Relaxed structures: TaN

In TaN, one Ta atom in 18 was replaced by Y, Pd or Ir. All runs used one cell of 36 atoms, in which the atoms and the lattice relaxed.

Y substituting for Ta in TaN (P-6m2), 1 in 18, relaxed in r2SCAN:
{"group": "R3m", "cell": {"a": 8.867, "c": 17.344}, "sites": [["N", "9b", 0.1022, 0.5511, 0.2463], ["N", "9b", 0.1023, 0.5511, 0.4202], ["N", "9b", 0.1105, 0.5552, 0.5833], ["N", "9b", 0.1108, 0.5554, 0.0829], ["N", "9b", 0.1108, 0.2216, 0.0836], ["N", "9b", 0.1108, 0.2216, 0.2503], ["Ta", "3a", 0, 0, 0], ["Ta", "3a", 0, 0, 0.167], ["Ta", "3a", 0, 0, 0.3334], ["Ta", "3a", 0, 0, 0.4992], ["Ta", "3a", 0, 0, 0.8338], ["Ta", "18c", 0.0001, 0.3342, 0.5], ["Ta", "18c", 0.001, 0.3369, 0.6667], ["Y", "3a", 0, 0, 0.6665]]}

Y substituting for Ta in TaN (P-6m2), 1 in 18, relaxed in PBEsol:
{"group": "R3m", "cell": {"a": 8.827, "c": 17.252}, "sites": [["N", "9b", 0.1021, 0.551, 0.2465], ["N", "9b", 0.1021, 0.5511, 0.4201], ["N", "9b", 0.1106, 0.5553, 0.5832], ["N", "9b", 0.1108, 0.2215, 0.0836], ["N", "9b", 0.1108, 0.2216, 0.2503], ["N", "9b", 0.1108, 0.5554, 0.083], ["Ta", "3a", 0, 0, 0.167], ["Ta", "3a", 0, 0, 0.3334], ["Ta", "3a", 0, 0, 0.4994], ["Ta", "3a", 0, 0, 0.8336], ["Ta", "3a", 0, 0, 0], ["Ta", "18c", 0.0008, 0.3333, 0.8334], ["Ta", "18c", 0.0011, 0.3366, 0.6667], ["Y", "3a", 0, 0, 0.6665]]}

Y substituting for Ta in TaN (P-6m2), 1 in 18, relaxed in HSE06:
{"group": "R3m", "cell": {"a": 8.841, "c": 17.289}, "sites": [["N", "9b", 0.1024, 0.5512, 0.4201], ["N", "9b", 0.1024, 0.5512, 0.2464], ["N", "9b", 0.1104, 0.5552, 0.5833], ["N", "9b", 0.1108, 0.5554, 0.0829], ["N", "9b", 0.1109, 0.2217, 0.2503], ["N", "9b", 0.1109, 0.2218, 0.0835], ["Ta", "3a", 0, 0, 0], ["Ta", "3a", 0, 0, 0.1669], ["Ta", "3a", 0, 0, 0.3334], ["Ta", "3a", 0, 0, 0.4993], ["Ta", "3a", 0, 0, 0.8337], ["Ta", "18c", 0.0002, 0.3342, 0.5], ["Ta", "18c", 0.0011, 0.3368, 0.6667], ["Y", "3a", 0, 0, 0.6665]]}

Y substituting for Ta in TaN (P-6m2), 1 in 18, relaxed in HISS:
{"group": "R3m", "cell": {"a": 8.814, "c": 17.248}, "sites": [["N", "9b", 0.1024, 0.5512, 0.7534], ["N", "9b", 0.1024, 0.5512, 0.5798], ["N", "9b", 0.1105, 0.5553, 0.9166], ["N", "9b", 0.1107, 0.5554, 0.4162], ["N", "9b", 0.1109, 0.2218, 0.4169], ["N", "9b", 0.1109, 0.2218, 0.5838], ["Ta", "3a", 0, 0, 0.167], ["Ta", "3a", 0, 0, 0.3333], ["Ta", "3a", 0, 0, 0.5003], ["Ta", "3a", 0, 0, 0.6668], ["Ta", "3a", 0, 0, 0.8326], ["Ta", "18c", 0.0002, 0.3342, 0.8334], ["Ta", "18c", 0.0011, 0.337, 0], ["Y", "3a", 0, 0, 0.9999]]}

Pd substituting for Ta in TaN (P-6m2), 1 in 18, relaxed in r2SCAN:
{"group": "R3m", "cell": {"a": 8.836, "c": 17.25}, "sites": [["N", "9b", 0.0921, 0.5461, 0.4203], ["N", "9b", 0.0925, 0.5462, 0.2455], ["N", "9b", 0.1099, 0.5549, 0.9177], ["N", "9b", 0.1099, 0.555, 0.7482], ["N", "9b", 0.1103, 0.5552, 0.5834], ["N", "9b", 0.1104, 0.5552, 0.0832], ["Pd", "3a", 0, 0, 0.6732], ["Ta", "3a", 0, 0, 0.1666], ["Ta", "3a", 0, 0, 0.3343], ["Ta", "3a", 0, 0, 0.5055], ["Ta", "3a", 0, 0, 0.8297], ["Ta", "3a", 0, 0, 0.9991], ["Ta", "18c", 0.0002, 0.3373, 0.333], ["Ta", "18c", 0.0012, 0.3337, 0.8331]]}

Pd substituting for Ta in TaN (P-6m2), 1 in 18, relaxed in PBEsol:
{"group": "R3m", "cell": {"a": 8.798, "c": 17.167}, "sites": [["N", "9b", 0.0924, 0.5462, 0.5788], ["N", "9b", 0.0925, 0.5462, 0.7535], ["N", "9b", 0.11, 0.555, 0.0816], ["N", "9b", 0.1104, 0.5552, 0.2509], ["N", "9b", 0.1105, 0.5553, 0.9166], ["N", "9b", 0.1109, 0.5555, 0.4167], ["Pd", "3a", 0, 0, 0.0071], ["Ta", "3a", 0, 0, 0.1634], ["Ta", "3a", 0, 0, 0.3324], ["Ta", "3a", 0, 0, 0.4998], ["Ta", "3a", 0, 0, 0.6677], ["Ta", "3a", 0, 0, 0.839], ["Ta", "18c", 0.0008, 0.3375, 0.6663], ["Ta", "18c", 0.0012, 0.3338, 0.1664]]}

Pd substituting for Ta in TaN (P-6m2), 1 in 18, relaxed in HISS:
{"group": "R3m", "cell": {"a": 8.785, "c": 17.141}, "sites": [["N", "9b", 0.0914, 0.5457, 0.5797], ["N", "9b", 0.0921, 0.5461, 0.7542], ["N", "9b", 0.1094, 0.5547, 0.2516], ["N", "9b", 0.1099, 0.555, 0.4167], ["N", "9b", 0.1102, 0.5551, 0.0818], ["N", "9b", 0.1103, 0.5552, 0.9169], ["Pd", "3a", 0, 0, 0.996], ["Ta", "3a", 0, 0, 0.1614], ["Ta", "3a", 0, 0, 0.3322], ["Ta", "3a", 0, 0, 0.5002], ["Ta", "3a", 0, 0, 0.6678], ["Ta", "3a", 0, 0, 0.8376], ["Ta", "18c", 0.0016, 0.3341, 0.1668], ["Ta", "18c", 0.0044, 0.3337, 0.0002]]}

Ir substituting for Ta in TaN (P-6m2), 1 in 18, relaxed in r2SCAN:
{"group": "R3m", "cell": {"a": 8.817, "c": 17.334}, "sites": [["Ir", "3a", 0, 0, 0.019], ["N", "9b", 0.0924, 0.5462, 0.5774], ["N", "9b", 0.0949, 0.5475, 0.7518], ["N", "9b", 0.1098, 0.5549, 0.0815], ["N", "9b", 0.1102, 0.5551, 0.4163], ["N", "9b", 0.1102, 0.5551, 0.2504], ["N", "9b", 0.1106, 0.5553, 0.9171], ["Ta", "3a", 0, 0, 0.167], ["Ta", "3a", 0, 0, 0.3332], ["Ta", "3a", 0, 0, 0.4996], ["Ta", "3a", 0, 0, 0.6674], ["Ta", "3a", 0, 0, 0.8386], ["Ta", "18c", 0.0001, 0.3336, 0.8328], ["Ta", "18c", 0.0015, 0.338, 0.6659]]}

Ir substituting for Ta in TaN (P-6m2), 1 in 18, relaxed in PBEsol:
{"group": "R3m", "cell": {"a": 8.779, "c": 17.246}, "sites": [["Ir", "3a", 0, 0, 0.0182], ["N", "9b", 0.0923, 0.5462, 0.5776], ["N", "9b", 0.096, 0.548, 0.7519], ["N", "9b", 0.1097, 0.5548, 0.0815], ["N", "9b", 0.1106, 0.5553, 0.917], ["N", "9b", 0.1107, 0.5553, 0.4165], ["N", "9b", 0.1108, 0.5554, 0.2503], ["Ta", "3a", 0, 0, 0.1671], ["Ta", "3a", 0, 0, 0.3332], ["Ta", "3a", 0, 0, 0.4995], ["Ta", "3a", 0, 0, 0.6674], ["Ta", "3a", 0, 0, 0.8387], ["Ta", "18c", 0.0003, 0.3333, 0.1661], ["Ta", "18c", 0.002, 0.338, 0.6659]]}

Ir substituting for Ta in TaN (P-6m2), 1 in 18, relaxed in HSE06:
{"group": "R3m", "cell": {"a": 8.79, "c": 17.276}, "sites": [["Ir", "3a", 0, 0, 0.6858], ["N", "9b", 0.092, 0.546, 0.2442], ["N", "9b", 0.0955, 0.5477, 0.418], ["N", "9b", 0.1099, 0.555, 0.7483], ["N", "9b", 0.1102, 0.5551, 0.083], ["N", "9b", 0.1102, 0.5551, 0.9171], ["N", "9b", 0.1106, 0.5553, 0.5837], ["Ta", "3a", 0, 0, 0.1662], ["Ta", "3a", 0, 0, 0.3342], ["Ta", "3a", 0, 0, 0.5056], ["Ta", "3a", 0, 0, 0.8339], ["Ta", "3a", 0, 0, 0.9999], ["Ta", "18c", 0.0002, 0.3331, 0.8328], ["Ta", "18c", 0.0015, 0.3379, 0.3325]]}

Ir substituting for Ta in TaN (P-6m2), 1 in 18, relaxed in HISS:
{"group": "R3m", "cell": {"a": 8.761, "c": 17.234}, "sites": [["Ir", "3a", 0, 0, 0.0195], ["N", "9b", 0.0922, 0.5461, 0.5776], ["N", "9b", 0.0959, 0.5479, 0.7511], ["N", "9b", 0.11, 0.555, 0.4162], ["N", "9b", 0.11, 0.555, 0.2505], ["N", "9b", 0.1101, 0.555, 0.0816], ["N", "9b", 0.1106, 0.5553, 0.9171], ["Ta", "3a", 0, 0, 0.1673], ["Ta", "3a", 0, 0, 0.3332], ["Ta", "3a", 0, 0, 0.4996], ["Ta", "3a", 0, 0, 0.6675], ["Ta", "3a", 0, 0, 0.8388], ["Ta", "18c", 0.0001, 0.333, 0.1661], ["Ta", "18c", 0.0012, 0.3378, 0.6658]]}
